Relaxed structures: HfRu2N3

In HfRu2N3, every Ru atom was replaced by Zr, Mo, Ta or W. Each began in the structure of HfRu2N3, and the atoms and the lattice relaxed within its symmetry.

HfMo2N3 (P-3m1), held on the lattice of HfRu2N3, relaxed in PBEsol (GPAW):
{"group": "P-3m1", "cell": {"a": 3.236, "c": 6.616}, "sites": [["Hf", "1a", 0, 0, 0], ["Mo", "2d", "1/3", "2/3", 0.3527], ["N", "1b", 0, 0, 0.5], ["N", "2d", "1/3", "2/3", 0.8198]]}
